Relaxed structures: Ba4SSe3

In Ba4SSe3, one S atom in 4 was replaced by Cl, Br or Te. All runs used one cell of 32 atoms, in which the atoms and the lattice relaxed.

Ba4SSe3 (Pmmm), relaxed in r2SCAN+D3(BJ) (our DFT code):
{"group": "Pmmm", "cell": {"a": 4.634, "b": 6.561, "c": 9.276}, "sites": [["Ba", "1a", 0, 0, 0], ["Ba", "1c", 0, 0, 0.5], ["Ba", "2t", 0.5, 0.5, 0.2571], ["S", "1g", 0, 0.5, 0.5], ["Se", "1e", 0, 0.5, 0], ["Se", "2s", 0.5, 0, 0.2514]]}

Cl substituting for S in Ba4SSe3 (Pmmm), 1 in 4, relaxed in r2SCAN (our DFT code):
{"group": "Fmmm", "cell": {"a": 13.188, "b": 18.62, "c": 18.639}, "sites": [["Ba", "8d", 0.25, 0, 0.25], ["Ba", "8e", 0.25, 0.25, 0], ["Ba", "8f", 0.25, 0.25, 0.25], ["Ba", "8g", 0.2398, 0, 0.5], ["Ba", "16m", 0, 0.1218, 0.3748], ["Ba", "16m", 0, 0.1253, 0.1293], ["Cl", "4a", 0, 0, 0], ["S", "4b", 0, 0, 0.5], ["S", "8i", 0, 0, 0.2489], ["Se", "8c", 0, 0.25, 0.25], ["Se", "8h", 0, 0.2485, 0], ["Se", "32p", 0.2489, 0.1237, 0.1244]]}

Cl substituting for S in Ba4SSe3 (Pmmm), 1 in 4, relaxed in PBEsol (our DFT code):
{"group": "Fmmm", "cell": {"a": 12.99, "b": 18.34, "c": 18.357}, "sites": [["Ba", "8d", 0.25, 0, 0.25], ["Ba", "8e", 0.25, 0.25, 0], ["Ba", "8f", 0.25, 0.25, 0.25], ["Ba", "8g", 0.2401, 0, 0.5], ["Ba", "16m", 0, 0.1217, 0.3748], ["Ba", "16m", 0, 0.125, 0.1291], ["Cl", "4a", 0, 0, 0], ["S", "4b", 0, 0, 0.5], ["S", "8i", 0, 0, 0.2489], ["Se", "8c", 0, 0.25, 0.25], ["Se", "8h", 0, 0.2486, 0], ["Se", "32p", 0.2489, 0.1238, 0.1245]]}

Cl substituting for S in Ba4SSe3 (Pmmm), 1 in 4, relaxed in r2SCAN+D3(BJ) (our DFT code):
{"group": "Fmmm", "cell": {"a": 13.114, "b": 18.516, "c": 18.535}, "sites": [["Ba", "8d", 0.25, 0, 0.25], ["Ba", "8e", 0.25, 0.25, 0], ["Ba", "8f", 0.25, 0.25, 0.25], ["Ba", "8g", 0.2402, 0, 0.5], ["Ba", "16m", 0, 0.1218, 0.3749], ["Ba", "16m", 0, 0.1251, 0.1291], ["Cl", "4a", 0, 0, 0], ["S", "4b", 0, 0, 0.5], ["S", "8i", 0, 0, 0.2489], ["Se", "8c", 0, 0.25, 0.25], ["Se", "8h", 0, 0.2485, 0], ["Se", "32p", 0.2489, 0.1238, 0.1244]]}

Cl substituting for S in Ba4SSe3 (Pmmm), 1 in 4, relaxed in HSE06 (VASP):
{"group": "Fmmm", "cell": {"a": 13.139, "b": 18.549, "c": 18.576}, "sites": [["Ba", "8d", 0.25, 0, 0.25], ["Ba", "8e", 0.25, 0.25, 0], ["Ba", "8f", 0.25, 0.25, 0.25], ["Ba", "8g", 0.2398, 0, 0.5], ["Ba", "16m", 0, 0.1214, 0.3747], ["Ba", "16m", 0, 0.1253, 0.1296], ["Cl", "4a", 0, 0, 0], ["S", "4b", 0, 0, 0.5], ["S", "8i", 0, 0, 0.2488], ["Se", "8c", 0, 0.25, 0.25], ["Se", "8h", 0, 0.2485, 0], ["Se", "32p", 0.249, 0.1237, 0.1245]]}

Br substituting for S in Ba4SSe3 (Pmmm), 1 in 4, spin-polarized, relaxed in r2SCAN (our DFT code):
{"group": "Fmmm", "cell": {"a": 13.208, "b": 18.656, "c": 18.681}, "sites": [["Ba", "8d", 0.25, 0, 0.25], ["Ba", "8e", 0.25, 0.25, 0], ["Ba", "8f", 0.25, 0.25, 0.25], ["Ba", "8g", 0.2375, 0, 0.5], ["Ba", "16m", 0, 0.1218, 0.3749], ["Ba", "16m", 0, 0.1266, 0.1307], ["Br", "4a", 0, 0, 0], ["S", "4b", 0, 0, 0.5], ["S", "8i", 0, 0, 0.2493], ["Se", "8c", 0, 0.25, 0.25], ["Se", "8h", 0, 0.2488, 0], ["Se", "32p", 0.2491, 0.1238, 0.1246]]}

Br substituting for S in Ba4SSe3 (Pmmm), 1 in 4, spin-polarized, relaxed in PBEsol (our DFT code):
{"group": "Fmmm", "cell": {"a": 13.01, "b": 18.375, "c": 18.4}, "sites": [["Ba", "8d", 0.25, 0, 0.25], ["Ba", "8e", 0.25, 0.25, 0], ["Ba", "8f", 0.25, 0.25, 0.25], ["Ba", "8g", 0.2378, 0, 0.5], ["Ba", "16m", 0, 0.1217, 0.3749], ["Ba", "16m", 0, 0.1263, 0.1306], ["Br", "4a", 0, 0, 0], ["S", "4b", 0, 0, 0.5], ["S", "8i", 0, 0, 0.2493], ["Se", "8c", 0, 0.25, 0.25], ["Se", "8h", 0, 0.2488, 0], ["Se", "32p", 0.2491, 0.1239, 0.1246]]}

Br substituting for S in Ba4SSe3 (Pmmm), 1 in 4, spin-polarized, relaxed in r2SCAN+D3(BJ) (our DFT code):
{"group": "Fmmm", "cell": {"a": 13.134, "b": 18.551, "c": 18.577}, "sites": [["Ba", "8d", 0.25, 0, 0.25], ["Ba", "8e", 0.25, 0.25, 0], ["Ba", "8f", 0.25, 0.25, 0.25], ["Ba", "8g", 0.2378, 0, 0.5], ["Ba", "16m", 0, 0.1218, 0.3749], ["Ba", "16m", 0, 0.1265, 0.1306], ["Br", "4a", 0, 0, 0], ["S", "4b", 0, 0, 0.5], ["S", "8i", 0, 0, 0.2493], ["Se", "8c", 0, 0.25, 0.25], ["Se", "8h", 0, 0.2487, 0], ["Se", "32p", 0.2491, 0.1239, 0.1245]]}

Te substituting for S in Ba4SSe3 (Pmmm), 1 in 4, relaxed in r2SCAN (our DFT code):
{"group": "Fmmm", "cell": {"a": 13.266, "b": 18.766, "c": 18.773}, "sites": [["Ba", "8d", 0.25, 0, 0.25], ["Ba", "8e", 0.25, 0.25, 0], ["Ba", "8f", 0.25, 0.25, 0.25], ["Ba", "8g", 0.2401, 0, 0.5], ["Ba", "16m", 0, 0.1216, 0.375], ["Ba", "16m", 0, 0.1262, 0.1301], ["S", "4b", 0, 0, 0.5], ["S", "8i", 0, 0, 0.2516], ["Se", "8c", 0, 0.25, 0.25], ["Se", "8h", 0, 0.2488, 0.5], ["Se", "32p", 0.249, 0.1248, 0.3744], ["Te", "4a", 0, 0, 0]]}

Te substituting for S in Ba4SSe3 (Pmmm), 1 in 4, relaxed in PBEsol (our DFT code):
{"group": "Fmmm", "cell": {"a": 13.066, "b": 18.482, "c": 18.49}, "sites": [["Ba", "8d", 0.25, 0, 0.25], ["Ba", "8e", 0.25, 0.25, 0], ["Ba", "8f", 0.25, 0.25, 0.25], ["Ba", "8g", 0.2401, 0, 0.5], ["Ba", "16m", 0, 0.1215, 0.375], ["Ba", "16m", 0, 0.1261, 0.1302], ["S", "4b", 0, 0, 0.5], ["S", "8i", 0, 0, 0.2516], ["Se", "8c", 0, 0.25, 0.25], ["Se", "8h", 0, 0.249, 0.5], ["Se", "32p", 0.2491, 0.1248, 0.3745], ["Te", "4a", 0, 0, 0]]}

Te substituting for S in Ba4SSe3 (Pmmm), 1 in 4, relaxed in r2SCAN+D3(BJ) (our DFT code):
{"group": "Fmmm", "cell": {"a": 13.193, "b": 18.662, "c": 18.669}, "sites": [["Ba", "8d", 0.25, 0, 0.25], ["Ba", "8e", 0.25, 0.25, 0], ["Ba", "8f", 0.25, 0.25, 0.25], ["Ba", "8g", 0.2401, 0, 0.5], ["Ba", "16m", 0, 0.1216, 0.375], ["Ba", "16m", 0, 0.1262, 0.1301], ["S", "4b", 0, 0, 0.5], ["S", "8i", 0, 0, 0.2516], ["Se", "8c", 0, 0.25, 0.25], ["Se", "8h", 0, 0.2489, 0.5], ["Se", "32p", 0.249, 0.1248, 0.3745], ["Te", "4a", 0, 0, 0]]}

Te substituting for S in Ba4SSe3 (Pmmm), 1 in 4, relaxed in HSE06 (VASP):
{"group": "Fmmm", "cell": {"a": 13.219, "b": 18.699, "c": 18.708}, "sites": [["Ba", "8d", 0.25, 0, 0.25], ["Ba", "8e", 0.25, 0.25, 0], ["Ba", "8f", 0.25, 0.25, 0.25], ["Ba", "8g", 0.2401, 0, 0.5], ["Ba", "16m", 0, 0.1216, 0.375], ["Ba", "16m", 0, 0.1262, 0.1302], ["S", "4b", 0, 0, 0.5], ["S", "8i", 0, 0, 0.2517], ["Se", "8c", 0, 0.25, 0.25], ["Se", "8h", 0, 0.2488, 0.5], ["Se", "32p", 0.249, 0.1247, 0.3744], ["Te", "4a", 0, 0, 0]]}
